Relaxed structures: Fe2TiO4

In Fe2TiO4, every Ti atom was replaced by Zr or Hf. Each began in the structure of Fe2TiO4, and the atoms and the lattice relaxed within its symmetry.

Fe2TiO4 (Fd-3m), spin-polarized, relaxed in PBE (GPAW):
{"group": "Fd-3m", "origin": 2, "cell": {"a": 8.524}, "sites": [["Fe", "16c", 0, 0, 0], ["O", "32e", 0.0006, 0.0006, 0.2494], ["Ti", "8b", 0.125, 0.125, 0.625]]}

Fe2ZrO4 (Fd-3m), held on the lattice of Fe2TiO4, spin-polarized, relaxed in PBE (GPAW):
{"group": "Fd-3m", "origin": 2, "cell": {"a": 8.524}, "sites": [["Fe", "16c", 0, 0, 0], ["O", "32e", 0.0065, 0.0065, 0.2435], ["Zr", "8b", 0.125, 0.125, 0.625]]}
